Relaxed structures: SnGeSi14

Biaxial strain was applied to SnGeSi14 in the (001) plane. Positive strain is tensile. The atoms and the rest of the lattice relaxed, so that the only stress is the imposed one.

SnGeSi14 (P-42m), -1.6% biaxial strain in the (001) plane, relaxed in PBE (VASP):
{"group": "P-42m", "cell": {"a": 5.466, "c": 11.24}, "sites": [["Ge", "1a", 0, 0, 0], ["Si", "1b", 0.5, 0.5, 0.5], ["Si", "1d", 0.5, 0.5, 0], ["Si", "4m", 0, 0.5, 0.2459], ["Si", "4n", 0.2509, 0.2509, 0.1243], ["Si", "4n", 0.2644, 0.2644, 0.6334], ["Sn", "1c", 0, 0, 0.5]]}

SnGeSi14 (P-42m), -0.8% biaxial strain in the (001) plane, relaxed in PBE (VASP):
{"group": "P-42m", "cell": {"a": 5.51, "c": 11.173}, "sites": [["Ge", "1a", 0, 0, 0], ["Si", "1b", 0.5, 0.5, 0.5], ["Si", "1d", 0.5, 0.5, 0], ["Si", "4m", 0, 0.5, 0.2459], ["Si", "4n", 0.2508, 0.2508, 0.1243], ["Si", "4n", 0.2643, 0.2643, 0.6333], ["Sn", "1c", 0, 0, 0.5]]}

SnGeSi14 (P-42m), +0.8% biaxial strain in the (001) plane, relaxed in PBE (VASP):
{"group": "P-42m", "cell": {"a": 5.599, "c": 11.039}, "sites": [["Ge", "1a", 0, 0, 0], ["Si", "1b", 0.5, 0.5, 0.5], ["Si", "1d", 0.5, 0.5, 0], ["Si", "4m", 0, 0.5, 0.2459], ["Si", "4n", 0.2508, 0.2508, 0.1244], ["Si", "4n", 0.264, 0.264, 0.6333], ["Sn", "1c", 0, 0, 0.5]]}

SnGeSi14 (P-42m), +1.6% biaxial strain in the (001) plane, relaxed in PBE (VASP):
{"group": "P-42m", "cell": {"a": 5.643, "c": 10.972}, "sites": [["Ge", "1a", 0, 0, 0], ["Si", "1b", 0.5, 0.5, 0.5], ["Si", "1d", 0.5, 0.5, 0], ["Si", "4m", 0, 0.5, 0.2459], ["Si", "4n", 0.2508, 0.2508, 0.1244], ["Si", "4n", 0.2639, 0.2639, 0.6333], ["Sn", "1c", 0, 0, 0.5]]}

SnGeSi14 (P-42m), +1.6% biaxial strain in the (001) plane, other dimensions held, relaxed in PBE (VASP):
{"group": "P-42m", "cell": {"a": 5.643, "c": 11.104}, "sites": [["Ge", "1a", 0, 0, 0], ["Si", "1b", 0.5, 0.5, 0.5], ["Si", "1d", 0.5, 0.5, 0], ["Si", "4m", 0, 0.5, 0.2459], ["Si", "4n", 0.2508, 0.2508, 0.1244], ["Si", "4n", 0.2639, 0.2639, 0.6332], ["Sn", "1c", 0, 0, 0.5]]}
